Relaxed structures: K4Ta3NbO12

Biaxial strain was applied to K4Ta3NbO12 in the (111) plane. Positive strain is tensile. The atoms and the rest of the lattice relaxed, so that the only stress is the imposed one.

K4Ta3NbO12 (Im-3m), relaxed in PBEsol (GPAW):
{"group": "Im-3m", "cell": {"a": 7.976}, "sites": [["K", "8c", 0.25, 0.25, 0.25], ["Nb", "2a", 0, 0, 0], ["O", "12d", 0, 0.25, 0.5], ["O", "12e", 0, 0, 0.2495], ["Ta", "6b", 0, 0, 0.5]]}

K4Ta3NbO12 (Im-3m), relaxed in r2SCAN-L (VASP):
{"group": "Im-3m", "cell": {"a": 8.006}, "sites": [["K", "8c", 0.25, 0.25, 0.25], ["Nb", "2a", 0, 0, 0], ["O", "12d", 0, 0.25, 0.5], ["O", "12e", 0, 0, 0.25], ["Ta", "6b", 0, 0, 0.5]]}

K4Ta3NbO12 (Im-3m), -2% biaxial strain in the (111) plane, relaxed in HSE06 (VASP):
{"group": "R-3m", "cell": {"a": 11.049, "c": 7.015}, "sites": [["K", "3b", 0, 0, 0.5], ["K", "9d", 0, 0.5, 0.5], ["Nb", "3a", 0, 0, 0], ["O", "18g", 0, 0.25, 0.5], ["O", "18h", 0.0832, 0.1664, 0.1664], ["Ta", "9e", 0, 0.5, 0]]}

K4Ta3NbO12 (Im-3m), -2% biaxial strain in the (111) plane, relaxed in PBEsol (GPAW):
{"group": "R-3m", "cell": {"a": 11.054, "c": 7.025}, "sites": [["K", "3b", 0, 0, 0.5], ["K", "9d", 0, 0.5, 0.5], ["Nb", "3a", 0, 0, 0], ["O", "18g", 0, 0.25, 0.5], ["O", "18h", 0.0831, 0.1663, 0.1663], ["Ta", "9e", 0, 0.5, 0]]}

K4Ta3NbO12 (Im-3m), -2% biaxial strain in the (111) plane, relaxed in r2SCAN (VASP):
{"group": "R-3m", "cell": {"a": 11.077, "c": 7.034}, "sites": [["K", "3b", 0, 0, 0.5], ["K", "9d", 0, 0.5, 0.5], ["Nb", "3a", 0, 0, 0], ["O", "18g", 0, 0.25, 0.5], ["O", "18h", 0.0833, 0.1666, 0.1667], ["Ta", "9e", 0, 0.5, 0]]}

K4Ta3NbO12 (Im-3m), -2% biaxial strain in the (111) plane, relaxed in r2SCAN-L (VASP):
{"group": "R-3m", "cell": {"a": 11.096, "c": 7.048}, "sites": [["K", "3b", 0, 0, 0.5], ["K", "9d", 0, 0.5, 0.5], ["Nb", "3a", 0, 0, 0], ["O", "18g", 0, 0.25, 0.5], ["O", "18h", 0.0833, 0.1666, 0.1667], ["Ta", "9e", 0, 0.5, 0]]}

K4Ta3NbO12 (Im-3m), -1% biaxial strain in the (111) plane, relaxed in HSE06 (VASP):
{"group": "R-3m", "cell": {"a": 11.161, "c": 6.958}, "sites": [["K", "3b", 0, 0, 0.5], ["K", "9d", 0, 0.5, 0.5], ["Nb", "3a", 0, 0, 0], ["O", "18g", 0, 0.25, 0.5], ["O", "18h", 0.0832, 0.1664, 0.1664], ["Ta", "9e", 0, 0.5, 0]]}

K4Ta3NbO12 (Im-3m), -1% biaxial strain in the (111) plane, relaxed in PBEsol (GPAW):
{"group": "R-3m", "cell": {"a": 11.167, "c": 6.965}, "sites": [["K", "3b", 0, 0, 0.5], ["K", "9d", 0, 0.5, 0.5], ["Nb", "3a", 0, 0, 0], ["O", "18g", 0, 0.25, 0.5], ["O", "18h", 0.0832, 0.1663, 0.1663], ["Ta", "9e", 0, 0.5, 0]]}

K4Ta3NbO12 (Im-3m), -1% biaxial strain in the (111) plane, relaxed in r2SCAN (VASP):
{"group": "R-3m", "cell": {"a": 11.19, "c": 6.977}, "sites": [["K", "3b", 0, 0, 0.5], ["K", "9d", 0, 0.5, 0.5], ["Nb", "3a", 0, 0, 0], ["O", "18g", 0, 0.25, 0.5], ["O", "18h", 0.0833, 0.1666, 0.1667], ["Ta", "9e", 0, 0.5, 0]]}

K4Ta3NbO12 (Im-3m), -1% biaxial strain in the (111) plane, relaxed in r2SCAN-L (VASP):
{"group": "R-3m", "cell": {"a": 11.209, "c": 6.989}, "sites": [["K", "3b", 0, 0, 0.5], ["K", "9d", 0, 0.5, 0.5], ["Nb", "3a", 0, 0, 0], ["O", "18g", 0, 0.25, 0.5], ["O", "18h", 0.0833, 0.1666, 0.1667], ["Ta", "9e", 0, 0.5, 0]]}

K4Ta3NbO12 (Im-3m), +1% biaxial strain in the (111) plane, relaxed in HSE06 (VASP):
{"group": "R-3m", "cell": {"a": 11.387, "c": 6.851}, "sites": [["K", "3b", 0, 0, 0.5], ["K", "9d", 0, 0.5, 0.5], ["Nb", "3a", 0, 0, 0], ["O", "18g", 0, 0.25, 0.5], ["O", "18h", 0.0832, 0.1665, 0.1664], ["Ta", "9e", 0, 0.5, 0]]}

K4Ta3NbO12 (Im-3m), +1% biaxial strain in the (111) plane, relaxed in PBEsol (GPAW):
{"group": "R-3m", "cell": {"a": 11.393, "c": 6.853}, "sites": [["K", "3b", 0, 0, 0.5], ["K", "9d", 0, 0.5, 0.5], ["Nb", "3a", 0, 0, 0], ["O", "18g", 0, 0.25, 0.5], ["O", "18h", 0.0832, 0.1664, 0.1664], ["Ta", "9e", 0, 0.5, 0]]}

K4Ta3NbO12 (Im-3m), +1% biaxial strain in the (111) plane, relaxed in r2SCAN (VASP):
{"group": "R-3m", "cell": {"a": 11.416, "c": 6.869}, "sites": [["K", "3b", 0, 0, 0.5], ["K", "9d", 0, 0.5, 0.5], ["Nb", "3a", 0, 0, 0], ["O", "18g", 0, 0.25, 0.5], ["O", "18h", 0.0834, 0.1667, 0.1666], ["Ta", "9e", 0, 0.5, 0]]}

K4Ta3NbO12 (Im-3m), +1% biaxial strain in the (111) plane, relaxed in r2SCAN-L (VASP):
{"group": "R-3m", "cell": {"a": 11.436, "c": 6.88}, "sites": [["K", "3b", 0, 0, 0.5], ["K", "9d", 0, 0.5, 0.5], ["Nb", "3a", 0, 0, 0], ["O", "18g", 0, 0.25, 0.5], ["O", "18h", 0.0834, 0.1667, 0.1666], ["Ta", "9e", 0, 0.5, 0]]}

K4Ta3NbO12 (Im-3m), +2% biaxial strain in the (111) plane, relaxed in HSE06 (VASP):
{"group": "R-3m", "cell": {"a": 11.499, "c": 6.802}, "sites": [["K", "3b", 0, 0, 0.5], ["K", "9d", 0, 0.5, 0.5], ["Nb", "3a", 0, 0, 0], ["O", "18g", 0, 0.25, 0.5], ["O", "18h", 0.0833, 0.1665, 0.1664], ["Ta", "9e", 0, 0.5, 0]]}

K4Ta3NbO12 (Im-3m), +2% biaxial strain in the (111) plane, relaxed in PBEsol (GPAW):
{"group": "R-3m", "cell": {"a": 11.506, "c": 6.8}, "sites": [["K", "3b", 0, 0, 0.5], ["K", "9d", 0, 0.5, 0.5], ["Nb", "3a", 0, 0, 0], ["O", "18g", 0, 0.25, 0.5], ["O", "18h", 0.0832, 0.1664, 0.1664], ["Ta", "9e", 0, 0.5, 0]]}

K4Ta3NbO12 (Im-3m), +2% biaxial strain in the (111) plane, relaxed in r2SCAN (VASP):
{"group": "R-3m", "cell": {"a": 11.529, "c": 6.818}, "sites": [["K", "3b", 0, 0, 0.5], ["K", "9d", 0, 0.5, 0.5], ["Nb", "3a", 0, 0, 0], ["O", "18g", 0, 0.25, 0.5], ["O", "18h", 0.0834, 0.1668, 0.1666], ["Ta", "9e", 0, 0.5, 0]]}

K4Ta3NbO12 (Im-3m), +2% biaxial strain in the (111) plane, relaxed in r2SCAN-L (VASP):
{"group": "R-3m", "cell": {"a": 11.549, "c": 6.829}, "sites": [["K", "3b", 0, 0, 0.5], ["K", "9d", 0, 0.5, 0.5], ["Nb", "3a", 0, 0, 0], ["O", "18g", 0, 0.25, 0.5], ["O", "18h", 0.0834, 0.1668, 0.1666], ["Ta", "9e", 0, 0.5, 0]]}

K4Ta3NbO12 (Im-3m), +2% biaxial strain in the (111) plane, other dimensions held, relaxed in HSE06 (VASP):
{"group": "R-3m", "cell": {"a": 11.499, "c": 6.904}, "sites": [["K", "3b", 0, 0, 0.5], ["K", "9d", 0, 0.5, 0.5], ["Nb", "3a", 0, 0, 0], ["O", "18g", 0, 0.25, 0.5], ["O", "18h", 0.0833, 0.1665, 0.1665], ["Ta", "9e", 0, 0.5, 0]]}

K4Ta3NbO12 (Im-3m), +2% biaxial strain in the (111) plane, other dimensions held, relaxed in PBEsol (GPAW):
{"group": "R-3m", "cell": {"a": 11.506, "c": 6.908}, "sites": [["K", "3b", 0, 0, 0.5], ["K", "9d", 0, 0.5, 0.5], ["Nb", "3a", 0, 0, 0], ["O", "18g", 0, 0.25, 0.5], ["O", "18h", 0.0832, 0.1665, 0.1664], ["Ta", "9e", 0, 0.5, 0]]}

K4Ta3NbO12 (Im-3m), +2% biaxial strain in the (111) plane, other dimensions held, relaxed in r2SCAN (VASP):
{"group": "R-3m", "cell": {"a": 11.529, "c": 6.922}, "sites": [["K", "3b", 0, 0, 0.5], ["K", "9d", 0, 0.5, 0.5], ["Nb", "3a", 0, 0, 0], ["O", "18g", 0, 0.25, 0.5], ["O", "18h", 0.0834, 0.1668, 0.1667], ["Ta", "9e", 0, 0.5, 0]]}

K4Ta3NbO12 (Im-3m), +2% biaxial strain in the (111) plane, other dimensions held, relaxed in r2SCAN-L (VASP):
{"group": "R-3m", "cell": {"a": 11.549, "c": 6.934}, "sites": [["K", "3b", 0, 0, 0.5], ["K", "9d", 0, 0.5, 0.5], ["Nb", "3a", 0, 0, 0], ["O", "18g", 0, 0.25, 0.5], ["O", "18h", 0.0834, 0.1668, 0.1667], ["Ta", "9e", 0, 0.5, 0]]}
